Relaxed structures: TaTiMoPd

Shear strain was applied to TaTiMoPd between [100] and [001]. The strain is the decrease of the right angle between them, in hundredths of a radian. Only the atoms relaxed in the strained cells.

TaTiMoPd (P4mm), relaxed in BEEF-vdW (VASP):
{"group": "P4mm", "cell": {"a": 3.24, "c": 6.292}, "sites": [["Mo", "1b", 0.5, 0.5, 0.2448], ["Pd", "1b", 0.5, 0.5, 0.7372], ["Ta", "1a", 0, 0, 0.0064], ["Ti", "1a", 0, 0, 0.4801]]}

TaTiMoPd (P4mm), relaxed in LDA (SIESTA):
{"group": "P4mm", "cell": {"a": 3.174, "c": 6.129}, "sites": [["Mo", "1b", 0.5, 0.5, 0.2451], ["Pd", "1b", 0.5, 0.5, 0.7375], ["Ta", "1a", 0, 0, 0.0037], ["Ti", "1a", 0, 0, 0.482]]}

TaTiMoPd (P4mm), +1.5% shear strain between [100] and [001], relaxed in r2SCAN (VASP):
{"group": "Pm", "cell": {"a": 3.224, "b": 3.224, "c": 6.235, "beta": 90.86}, "sites": [["Mo", "1b", 0.4998, 0.5, 0.2439], ["Pd", "1b", 0.4996, 0.5, 0.7378], ["Ta", "1a", 0.0018, 0, 0.0046], ["Ti", "1a", 0.9988, 0, 0.4821]]}

TaTiMoPd (P4mm), +1.5% shear strain between [100] and [001], relaxed in PBEsol (VASP):
{"group": "Pm", "cell": {"a": 3.199, "b": 3.199, "c": 6.177, "beta": 90.86}, "sites": [["Mo", "1b", 0.5001, 0.5, 0.2451], ["Pd", "1b", 0.4996, 0.5, 0.7374], ["Ta", "1a", 0.0018, 0, 0.004], ["Ti", "1a", 0.9986, 0, 0.482]]}

TaTiMoPd (P4mm), +1.5% shear strain between [100] and [001], relaxed in BEEF-vdW (VASP):
{"group": "Pm", "cell": {"a": 3.24, "b": 3.24, "c": 6.294, "beta": 90.86}, "sites": [["Mo", "1b", 0.5, 0.5, 0.2448], ["Pd", "1b", 0.4995, 0.5, 0.7372], ["Ta", "1a", 0.0015, 0, 0.0064], ["Ti", "1a", 0.999, 0, 0.4801]]}

TaTiMoPd (P4mm), +1.5% shear strain between [100] and [001], relaxed in LDA (SIESTA):
{"group": "Pm", "cell": {"a": 3.174, "b": 3.174, "c": 6.129, "beta": 90.86}, "sites": [["Mo", "1b", 0.5002, 0.5, 0.2452], ["Pd", "1b", 0.4995, 0.5, 0.7375], ["Ta", "1a", 0.0018, 0, 0.0036], ["Ti", "1a", 0.9985, 0, 0.4821]]}

TaTiMoPd (P4mm), +3% shear strain between [100] and [001], relaxed in r2SCAN (VASP):
{"group": "Pm", "cell": {"a": 3.224, "b": 3.224, "c": 6.236, "beta": 91.72}, "sites": [["Mo", "1b", 0.4997, 0.5, 0.244], ["Pd", "1b", 0.4992, 0.5, 0.7378], ["Ta", "1a", 0.0035, 0, 0.0045], ["Ti", "1a", 0.9976, 0, 0.4822]]}

TaTiMoPd (P4mm), +3% shear strain between [100] and [001], relaxed in PBEsol (VASP):
{"group": "Pm", "cell": {"a": 3.2, "b": 3.199, "c": 6.177, "beta": 91.72}, "sites": [["Mo", "1b", 0.5002, 0.5, 0.2452], ["Pd", "1b", 0.4991, 0.5, 0.7373], ["Ta", "1a", 0.0036, 0, 0.0038], ["Ti", "1a", 0.9972, 0, 0.4821]]}

TaTiMoPd (P4mm), +3% shear strain between [100] and [001], relaxed in BEEF-vdW (VASP):
{"group": "Pm", "cell": {"a": 3.24, "b": 3.24, "c": 6.294, "beta": 91.72}, "sites": [["Mo", "1b", 0.5001, 0.5, 0.2448], ["Pd", "1b", 0.499, 0.5, 0.7372], ["Ta", "1a", 0.0031, 0, 0.0062], ["Ti", "1a", 0.9978, 0, 0.4802]]}

TaTiMoPd (P4mm), +3% shear strain between [100] and [001], relaxed in LDA (SIESTA):
{"group": "Pm", "cell": {"a": 3.174, "b": 3.174, "c": 6.129, "beta": 91.72}, "sites": [["Mo", "1b", 0.5004, 0.5, 0.2452], ["Pd", "1b", 0.499, 0.5, 0.7375], ["Ta", "1a", 0.0038, 0, 0.0035], ["Ti", "1a", 0.9968, 0, 0.4822]]}

TaTiMoPd (P4mm), +4.5% shear strain between [100] and [001], relaxed in r2SCAN (VASP):
{"group": "Pm", "cell": {"a": 3.225, "b": 3.224, "c": 6.236, "beta": 92.58}, "sites": [["Mo", "1b", 0.4996, 0.5, 0.2441], ["Pd", "1b", 0.4987, 0.5, 0.7378], ["Ta", "1a", 0.0047, 0, 0.0042], ["Ti", "1a", 0.9969, 0, 0.4823]]}

TaTiMoPd (P4mm), +4.5% shear strain between [100] and [001], relaxed in PBEsol (VASP):
{"group": "Pm", "cell": {"a": 3.2, "b": 3.199, "c": 6.178, "beta": 92.58}, "sites": [["Mo", "1b", 0.5003, 0.5, 0.2453], ["Pd", "1b", 0.4986, 0.5, 0.7373], ["Ta", "1a", 0.005, 0, 0.0036], ["Ti", "1a", 0.9961, 0, 0.4823]]}

TaTiMoPd (P4mm), +4.5% shear strain between [100] and [001], relaxed in BEEF-vdW (VASP):
{"group": "Pm", "cell": {"a": 3.241, "b": 3.24, "c": 6.295, "beta": 92.58}, "sites": [["Mo", "1b", 0.5002, 0.5, 0.2449], ["Pd", "1b", 0.4985, 0.5, 0.7371], ["Ta", "1a", 0.0044, 0, 0.006], ["Ti", "1a", 0.9969, 0, 0.4804]]}

TaTiMoPd (P4mm), +4.5% shear strain between [100] and [001], relaxed in LDA (SIESTA):
{"group": "Pm", "cell": {"a": 3.175, "b": 3.174, "c": 6.13, "beta": 92.58}, "sites": [["Mo", "1b", 0.5006, 0.5, 0.2453], ["Pd", "1b", 0.4986, 0.5, 0.7373], ["Ta", "1a", 0.0055, 0, 0.0033], ["Ti", "1a", 0.9954, 0, 0.4825]]}
